Relaxed structures: SiO2

The outermost plane of O on both faces of a (001) film of SiO2 was replaced by S or Se. The film has 15 atoms in its cell. They relaxed, at the in-plane lattice that an earlier step gave it.

A (001) film of SiO2, about 9 Å thick, with S for the outermost O, relaxed in PBE (GPAW):
15
Lattice="5.0742 0 0 0 5.0742 0 0 0 21.1136" pbc="T T F"
S 1.523 0.603 5.767
Si 1.042 4.402 7.157
O 4.613 3.893 7.548
O 2.027 3.71 8.275
Si 3.584 3.559 8.778
O 3.766 2.017 9.289
O 3.857 4.555 10.051
Si 4.048 1.026 10.557
O 0.52 1.217 11.062
O 3.057 1.308 11.825
Si 1.515 1.49 12.336
O 1.364 3.047 12.839
O 1.182 0.461 13.565
Si 0.672 4.032 13.957
S 4.472 3.551 15.346
